NbTaAl10 (P312)

NbTaAl10 was modelled from NbMoAl10 (P312; itself made from MoAl5 by substitution) by replacing Mo by Ta.

The geometry is from PBEsol (GPAW, 550 eV cutoff) under symmetry constraints. Values from the machine-learned potential PET-OMat-S follow a separate relaxation.

Computing times, on virtual CPUs of a shared server
Method | k-points | One run
PBEsol (GPAW) | 7×7×4 | 2.5 min on 2 CPUs
r2SCAN (VASP) | 7×7×4 | not given
PET-OMat-S | n/a | under 1 s on 1 CPU
One run is the wall time to compute the 12-atom cell from scratch, at fixed geometry with those k-points, plus any analysis of its bands, orbitals and charges, which differs between methods.

The density of states is a broadened average over interpolated bands, and can be 20% or more from the value at the Fermi level itself. The orbitals' densities at the program's own Fermi level add up to more than the PBEsol density of states. Two such values in three are over 10% too low, and some by half.

data_NbTaAl10
_symmetry_space_group_name_H-M 'P312'
_symmetry_Int_Tables_number 149
_cell_length_a 4.975
_cell_length_b 4.975
_cell_length_c 8.981
_cell_angle_alpha 90
_cell_angle_beta 90
_cell_angle_gamma 120
loop_
_atom_site_label
_atom_site_fract_x
_atom_site_fract_y
_atom_site_fract_z
Al1 0.3371 0.0001 0.25
Al2 0 0 0.5
Al3 0.6667 0.3333 0
Al4 0 0 0
Al5 0.3333 0.6667 0.5
Nb1 0.3333 0.6667 0
Ta1 0.6667 0.3333 0.5

At 0 K, PET-OMat-S finds no imaginary vibration in a supercell of 48 atoms.

Formation energy (eV/atom): PBEsol gives −0.185, PET-OMat-S gives −0.195
Volume per atom (Å³): PBEsol gives 16.04, PET-OMat-S gives 16.31
Bulk modulus (GPa): PET-OMat-S gives 107
Density of states within 0.4 eV of E_F (states/eV per atom): PBEsol gives 0.49

It has no band gap in PBEsol, and the states at the Fermi level are mainly Nb d, Ta d and Al p.